BaInP (P3m1)

BaInP was built from SrInP (P3m1) by replacing Sr by Ba.

Structure relaxed by r2SCAN in the program VASP. Relaxed separately: PBEsol (Quantum ESPRESSO).

Computing times, on virtual CPUs of a shared Intel Xeon server
Method | k-points | One run
r2SCAN (VASP) | 9×9×6 | not given
PBEsol (Quantum ESPRESSO) | 9×9×6 | 2.4 min on 1 CPU
MS2 (GPAW) | 9×9×6 | not given
HLE17 (VASP) | 9×9×6 | not given
HSE06 (VASP) | 5×5×3 | not given
RPA@r2SCAN (VASP) | n/a | not given
One run is the wall time to compute the 3-atom cell from scratch, at fixed geometry with those k-points, plus any analysis of its bands, orbitals and charges, which differs between methods. The RPA's time for a cell covers about twenty starts of its program, on the primitive cell and several k-meshes, which count as one run.

The formation energy's elemental references include orthorhombic P. A mobility here is the drift mobility that phonons alone allow, with no impurities, defects or alloy disorder; a Hall mobility can be 0.6 to 2 times that. It is from the Boltzmann equation at the r2SCAN geometry, with bands fitted to a separate HSE06 run and spin–orbit coupling added. The phonons and couplings are PBEsol's, as the program for them takes no meta-GGA. The phonons are adjusted to match the speeds of sound and zone-centre vibrations of r2SCAN (VASP), and PBEsol's permittivity is lowered by a rule tuned to measured ones. In tests with r2SCAN the mobility was 0.7 to 1.2 times the highest measured one for the purest crystals (Si, Ge, GaAs and InP). Across 33 crystals this ratio was typically 1.3, as it was with PBEsol, and between 0.8 and 5 in four cases out of five. A change of under about 10% can be numerical. For electrons, two kinds of valley lie so close in energy that HSE06's usual error could change the mobility greatly.

Trigonal, P3m1 (No. 156), with a = 4.338 Å, c = 5.794 Å
P 1c (2/3, 1/3, 0.676)
Ba 1a (0, 0, 0.007)
In 1b (1/3, 2/3, 0.468)

Property | Method and value
Band gap (eV) | r2SCAN gives 0.74, PBEsol gives 0.54
Formation energy (eV/atom) | r2SCAN gives −0.833, PBEsol gives −0.680
Volume per atom (Å³) | r2SCAN gives 31.47, PBEsol gives 30.20
Electron mobility at 300 K (mean over directions), in cm²/(V s) | r2SCAN gives 322

In r2SCAN the valence edge is mainly In s and P p; the conduction edge is mainly Ba d and P p. HLE17 in the program VASP disagrees on the band gap, giving 1.01 eV. Local-orbital BLYP+D3 in the program SIESTA disagrees on the band gap, giving 1.00 eV.

At 0 K, r2SCAN finds no imaginary vibration at the zone centre. The RPA's numerical error is about 5 meV per atom in a crystal with a clear gap and 15 in one without, or at times three times that, so it doesn't resolve smaller differences. In RPA@r2SCAN (VASP), at the r2SCAN geometry, this crystal's formation energy from the elements is −0.777 eV/atom.